Relaxed structures: HfAuAl

Films of HfAuAl with (10-10) faces were cut to different thicknesses. Each has the bulk's composition, and bare surfaces. Indices refer to the conventional cell of the ordered crystal (P-62m). The in-plane lattice was held at the bulk's, and all atoms relaxed.

HfAuAl (P-62m), relaxed in r2SCAN+D3(BJ)-ATM:
{"group": "P-62m", "cell": {"a": 6.758, "c": 4.098}, "sites": [["Al", "3g", 0, 0.7508, 0.5], ["Au", "1a", 0, 0, 0], ["Au", "2d", "1/3", "2/3", 0.5], ["Hf", "3f", 0, 0.4196, 0]]}

The (10-10) surface of HfAuAl (P-62m), 5.8 Å film, relaxed in r2SCAN:
9
Lattice="6.7769 0 0 0 4.1077 0 0 0 17.8994" pbc="T T F"
Hf 1.904 0 6.762
Au 6.764 2.054 7.087
Al 4.196 2.054 7.296
Au 3.508 0 8.95
Hf 6.219 0 8.95
Al 1.819 2.054 8.95
Al 4.196 2.054 10.603
Au 6.764 2.054 10.812
Hf 1.904 0 11.137

The (10-10) surface of HfAuAl (P-62m), 5.8 Å film, relaxed in PBEsol:
9
Lattice="6.7445 0 0 0 4.092 0 0 0 17.8994" pbc="T T F"
Hf 1.885 0 6.784
Au 6.725 2.046 7.083
Al 4.171 2.046 7.281
Au 3.506 0 8.95
Hf 6.214 0 8.95
Al 1.812 2.046 8.95
Al 4.171 2.046 10.618
Au 6.725 2.046 10.816
Hf 1.885 0 11.116

The (10-10) surface of HfAuAl (P-62m), 11.7 Å film, relaxed in r2SCAN:
18
Lattice="6.7769 0 0 0 4.1077 0 0 0 23.7402" pbc="T T F"
Hf 1.924 0 6.757
Au 6.704 2.054 7.014
Al 4.13 2.054 7.324
Hf 6.244 0 8.89
Al 1.754 2.054 8.942
Au 3.458 0 9.051
Al 4.268 2.054 10.416
Au 0.036 2.054 10.85
Hf 1.977 0 11.457
Hf 5.365 0 12.283
Au 3.424 2.054 12.89
Al 0.88 2.054 13.324
Au 0.069 0 14.689
Al 5.143 2.054 14.798
Hf 2.856 0 14.85
Al 0.742 2.054 16.416
Au 3.316 2.054 16.726
Hf 5.313 0 16.983

The (10-10) surface of HfAuAl (P-62m), 11.7 Å film, relaxed in PBEsol:
18
Lattice="6.7445 0 0 0 4.092 0 0 0 23.7402" pbc="T T F"
Hf 1.906 0 6.789
Au 6.674 2.046 7.035
Al 4.112 2.046 7.322
Hf 6.216 0 8.905
Al 1.743 2.046 8.96
Au 3.44 0 9.059
Al 4.251 2.046 10.423
Au 0.036 2.046 10.861
Hf 1.973 0 11.456
Hf 5.345 0 12.284
Au 3.408 2.046 12.88
Al 0.879 2.046 13.318
Au 0.068 0 14.681
Hf 2.844 0 14.835
Al 5.115 2.046 14.78
Al 0.739 2.046 16.418
Au 3.302 2.046 16.705
Hf 5.278 0 16.952

The (10-10) surface of HfAuAl (P-62m), 17.5 Å film, relaxed in r2SCAN:
27
Lattice="6.7769 0 0 0 4.1077 0 0 0 29.5809" pbc="T T F"
Hf 1.918 0 6.732
Au 6.708 2.054 6.996
Al 4.136 2.054 7.305
Hf 6.236 0 8.876
Al 1.747 2.054 8.925
Au 3.455 0 9.021
Al 4.279 2.054 10.386
Au 0.04 2.054 10.857
Hf 1.984 0 11.397
Hf 5.345 0 12.285
Au 3.388 2.054 12.844
Al 0.835 2.054 13.324
Au 0.002 0 14.79
Hf 2.854 0 14.79
Al 5.101 2.054 14.79
Al 0.835 2.054 16.257
Au 3.388 2.054 16.737
Hf 5.345 0 17.296
Hf 1.984 0 18.184
Au 0.04 2.054 18.723
Al 4.279 2.054 19.194
Au 3.455 0 20.56
Hf 6.236 0 20.705
Al 1.747 2.054 20.656
Al 4.136 2.054 22.276
Au 6.708 2.054 22.585
Hf 1.918 0 22.849

The (10-10) surface of HfAuAl (P-62m), 17.5 Å film, relaxed in PBEsol:
27
Lattice="6.7445 0 0 0 4.092 0 0 0 29.5809" pbc="T T F"
Hf 1.901 0 6.775
Au 6.681 2.046 7.032
Al 4.118 2.046 7.317
Hf 6.207 0 8.905
Au 3.437 0 9.042
Al 1.736 2.046 8.958
Al 4.261 2.046 10.409
Au 0.038 2.046 10.879
Hf 1.977 0 11.413
Hf 5.322 0 12.3
Au 3.372 2.046 12.852
Al 0.833 2.046 13.329
Au 0.002 0 14.79
Hf 2.839 0 14.79
Al 5.07 2.046 14.79
Al 0.833 2.046 16.252
Au 3.372 2.046 16.729
Hf 5.322 0 17.281
Hf 1.977 0 18.168
Au 0.038 2.046 18.702
Al 4.261 2.046 19.172
Au 3.437 0 20.539
Al 1.736 2.046 20.623
Hf 6.207 0 20.675
Al 4.118 2.046 22.263
Au 6.681 2.046 22.549
Hf 1.901 0 22.806

The (10-10) surface of HfAuAl (P-62m), 17.5 Å film, relaxed in r2SCAN+D3(BJ)-ATM:
27
Lattice="6.758 0 0 0 4.0976 0 0 0 29.5809" pbc="T T F"
Hf 1.919 0 6.742
Au 6.695 2.049 7.011
Al 4.128 2.049 7.325
Hf 6.219 0 8.892
Al 1.743 2.049 8.94
Au 3.443 0 9.037
Al 4.264 2.049 10.398
Au 0.038 2.049 10.868
Hf 1.976 0 11.408
Hf 5.328 0 12.292
Au 3.378 2.049 12.85
Al 0.831 2.049 13.329
Au 0.001 0 14.79
Hf 2.846 0 14.79
Al 5.086 2.049 14.79
Al 0.831 2.049 16.252
Au 3.378 2.049 16.731
Hf 5.328 0 17.289
Hf 1.976 0 18.173
Au 0.038 2.049 18.713
Al 4.264 2.049 19.183
Au 3.443 0 20.544
Al 1.743 2.049 20.641
Hf 6.219 0 20.689
Al 4.128 2.049 22.256
Au 6.695 2.049 22.57
Hf 1.919 0 22.839
